Tetragonal La2FeGaO6 from first principles

La2FeGaO6 was built from La2FeAlO6 (P4/mmm; itself made from LaAlO3 by substitution) by replacing Al by Ga.

Method
The DFT code relaxed the cell in PBEsol, with the DFT code's soft PAW datasets, plane waves to 420 eV, Gaussian smearing of 0.1 eV. That geometry also served for the hybrid HSEsol. A copy was also relaxed with the machine-learned potential MACE-MPA-0.

Computing times, on virtual CPUs of a shared Intel Xeon (Granite Rapids) server
Method | k-points | One run
PBEsol | 8×8×4 | 97 s on 1 CPU
r2SCAN | 8×8×4 | 5.1 min on 1 CPU
HSEsol | 4×4×2 | 3.5 min on 2 CPUs
MACE-MPA-0 | n/a | under 1 s on 1 CPU
One run is the wall time to compute the 10-atom cell from scratch, at fixed geometry with those k-points, plus any analysis of its bands, orbitals and charges, which differs between methods.

A machine-learned potential finds that this structure, once disturbed, distorts and gains at least 80 meV per atom. The density of states is a broadened average over interpolated bands, and can be 20% or more from the value at the Fermi level itself. Bulk La2FeGaO6 was computed with parallel spins. At its relaxed geometry under PBEsol, the lower of two antiparallel starts ends within 15 meV per magnetic atom, so the true order is left open.

Structure
The crystal is tetragonal (P4/mmm). Its primitive cell in POSCAR format:
La2FeGaO6
1.0
3.8192 0 0
0 3.8192 0
0 0 7.7149
O Ga Fe La
6 1 1 2
Direct
0.5 0 0
0 0.5 0
0 0 0.2465
0.5 0 0.5
0 0.5 0.5
0 0 0.7535
0 0 0.5
0 0 0
0.5 0.5 0.2461
0.5 0.5 0.7539

Stability
At 0 K, MACE-MPA-0 finds it unstable, with imaginary vibration at the zone centre (down to 57i cm⁻¹).

Properties
Property | Method and value
Formation energy (eV/atom) | PBEsol gives −2.578
Spin moment per atom (μB) | PBEsol gives 0.25, HSEsol gives 0.19
Volume per atom (Å³) | PBEsol gives 11.25, MACE-MPA-0 gives 12.09
Density of states at E_F (states/eV per atom) | PBEsol gives 0.29

It has no band gap in PBEsol, and the states at the Fermi level are mainly Fe d. With 10×10×5 k-points in place of 8×8×4, PBEsol gives a spin moment per atom of 0.22 μB. r2SCAN in a DFT program disagrees on the spin moment per atom, giving 0.46 μB.